Relaxed structures: Ge3Si

In Ge3Si, one Ge atom in 27 (site 1 of 9) was replaced by Al or As. All runs used one cell of 36 atoms, in which the atoms and the lattice relaxed.

Ge3Si (P1), relaxed in PBEsol (GPAW):
36
Lattice="-1.8229 -3.9718 7.7312 -6.8369 -1.9881 -7.7326 8.6599 -5.9601 -0.001" pbc="T T T"
Ge -2.757 -3.975 -6.782
Ge -1.355 -5.961 -6.472
Ge 2.777 -7.948 -5.481
Si -4.547 -3.974 -5.161
Ge -0.455 -5.961 -4.19
Ge 0.933 -7.948 -3.865
Ge 4.973 -5.961 -2.899
Ge -3.686 -3.974 -2.899
Ge -2.286 -5.96 -2.551
Ge -2.286 -1.987 -2.55
Ge 1.846 -7.947 -1.594
Ge -6.813 -5.96 -1.594
Ge 1.846 -3.974 -1.593
Si 3.178 -5.96 -1.285
Si -5.482 -3.973 -1.285
Si -1.367 -9.934 -0.324
Si -1.367 -5.96 -0.323
Si -1.367 -1.987 -0.322
Ge -0.029 -7.947 -0.006
Ge 8.631 -5.96 -0.006
Ge -0.029 -3.973 -0.005
Ge 4.08 -5.96 0.95
Ge -4.58 -3.973 0.95
Ge 5.482 -7.946 1.26
Ge -3.178 -5.96 1.26
Ge 0.954 -7.946 2.251
Ge 0.954 -3.973 2.252
Si 2.29 -9.933 2.57
Si 2.29 -5.959 2.571
Ge 6.382 -7.946 3.542
Ge -2.278 -5.96 3.542
Ge -0.89 -7.946 3.867
Ge -0.89 -3.973 3.867
Ge 3.151 -5.959 4.833
Ge 4.551 -7.946 5.181
Si 1.355 -5.958 6.447

Al substituting for Ge (site 1 of 9) in Ge3Si (P1), 1 in 27, relaxed in PBEsol (GPAW):
36
Lattice="-1.8125 -3.9697 7.7507 -6.8507 -1.9885 -7.7653 8.6649 -5.9608 0.0099" pbc="T T T"
Ge -2.791 -3.967 -6.805
Ge -1.37 -5.943 -6.496
Ge 2.765 -7.947 -5.504
Si -4.57 -3.964 -5.164
Ge -0.456 -5.968 -4.212
Ge 0.95 -7.952 -3.86
Ge 4.991 -5.95 -2.894
Ge -3.684 -3.984 -2.925
Ge -2.28 -5.967 -2.554
Ge -2.292 -1.999 -2.558
Ge 1.842 -7.954 -1.584
Ge -6.822 -5.959 -1.611
Ge 1.849 -3.969 -1.6
Si 3.184 -5.961 -1.281
Si -5.475 -3.986 -1.301
Si -1.377 -9.911 -0.334
Si -1.36 -5.965 -0.327
Si -1.383 -2.001 -0.34
Ge -0.034 -7.945 0.009
Al 8.628 -5.96 0.011
Ge -0.043 -3.973 -0.023
Ge 4.089 -5.96 0.956
Ge -4.605 -3.98 0.954
Ge 5.485 -7.965 1.268
Ge -3.177 -5.958 1.264
Ge 0.951 -3.965 2.224
Ge 0.961 -7.955 2.259
Si 2.292 -9.949 2.615
Si 2.288 -5.952 2.574
Ge -2.271 -5.949 3.547
Ge 6.396 -7.947 3.553
Ge -0.882 -7.943 3.881
Ge -0.857 -3.968 3.879
Ge 3.161 -5.959 4.826
Ge 4.572 -7.925 5.21
Si 1.376 -5.944 6.456

As substituting for Ge (site 1 of 9) in Ge3Si (P1), 1 in 27, relaxed in PBEsol (GPAW):
36
Lattice="-1.8211 -3.9752 7.7711 -6.8279 -1.976 -7.7648 8.6736 -5.9869 -0.0069" pbc="T T T"
Ge -1.341 -5.98 -6.494
Ge 2.818 -7.969 -5.455
Si -4.518 -3.982 -5.181
Ge -0.445 -5.965 -4.208
Ge 0.935 -7.957 -3.882
Ge 4.972 -5.986 -2.922
Ge -3.677 -3.972 -2.901
Ge -2.27 -5.96 -2.554
Ge -2.28 -1.97 -2.565
Ge 1.862 -7.963 -1.611
Ge -6.766 -5.962 -1.639
Ge 1.849 -3.991 -1.609
Si 3.187 -5.975 -1.297
Si -5.471 -3.953 -1.282
Si -1.371 -9.924 -0.327
Si -1.361 -5.965 -0.323
Si -1.382 -2.008 -0.327
Ge -0.003 -7.949 -0.004
As 8.648 -5.98 -0.009
Ge -0.008 -3.977 0.006
Ge 4.077 -5.979 0.946
Ge -4.554 -7.954 0.955
Ge -4.56 -3.972 0.952
Ge 5.495 -7.953 1.267
Ge -3.163 -5.963 1.265
Ge 0.966 -7.957 2.263
Ge 0.965 -3.988 2.275
Si 2.32 -9.933 2.573
Si 2.305 -5.973 2.594
Ge 6.39 -7.974 3.553
Ge -2.273 -5.976 3.556
Ge -0.874 -7.957 3.884
Ge -0.899 -3.979 3.873
Ge 3.158 -5.969 4.863
Ge 4.556 -7.974 5.199
Si 1.367 -5.99 6.488
